Relaxed structures: MnPS3

In a sheet of MnPS3, every Mn atom was replaced by Fe, Co or Ni. Each began in the structure of MnPS3, and the atoms and the in-plane lattice relaxed within its symmetry.

A sheet of MnPS3, spin-polarized, not the ground state, relaxed in PBEsol (VASP):
10
Lattice="5.9422 -0.0022 0 -2.9692 5.1472 0 0 0 16.2352" pbc="T T F"
S 3.965 -0.001 6.523
S 0.989 1.712 6.523
S -1.981 3.435 6.523
P 0 0 7.02
Mn 2.972 1.714 8.118
Mn 0.001 3.431 8.118
P 0 0 9.215
S 1.977 -0.001 9.712
S -0.988 1.712 9.712
S 1.984 3.433 9.712

A sheet of FePS3, spin-polarized, relaxed in PBEsol (VASP):
10
Lattice="5.7283 -0.0021 0 -2.8623 4.9619 0 0 0 16.2426" pbc="T T F"
S 3.737 -0.001 6.597
S 0.996 1.724 6.597
S -1.867 3.237 6.597
P 0 0 7.031
Fe 2.865 1.653 8.121
Fe 0.001 3.307 8.121
P 0 0 9.211
S 1.991 -0.001 9.645
S -0.995 1.725 9.645
S 1.87 3.236 9.645

A sheet of CoPS3, relaxed in PBEsol (VASP):
10
Lattice="5.7088 -0.0021 0 -2.8526 4.945 0 0 0 16.22" pbc="T T F"
S 3.622 -0.001 6.752
S 1.044 1.807 6.752
S -1.81 3.137 6.752
P 0 0 7
Co 2.855 1.647 8.11
Co 0.001 3.296 8.11
P 0 0 9.22
S 2.087 -0.001 9.468
S -1.043 1.808 9.468
S 1.812 3.136 9.468

A sheet of NiPS3, spin-polarized, not the ground state, relaxed in PBEsol (VASP):
10
Lattice="5.729 -0.0021 0 -2.8626 4.9625 0 0 0 16.2135" pbc="T T F"
S 3.721 -0.001 6.614
S 1.004 1.738 6.614
S -1.859 3.223 6.614
P 0 0 7.025
Ni 2.865 1.653 8.107
Ni 0.001 3.308 8.107
P 0 0 9.189
S 2.008 -0.001 9.6
S -1.003 1.739 9.6
S 1.862 3.222 9.6
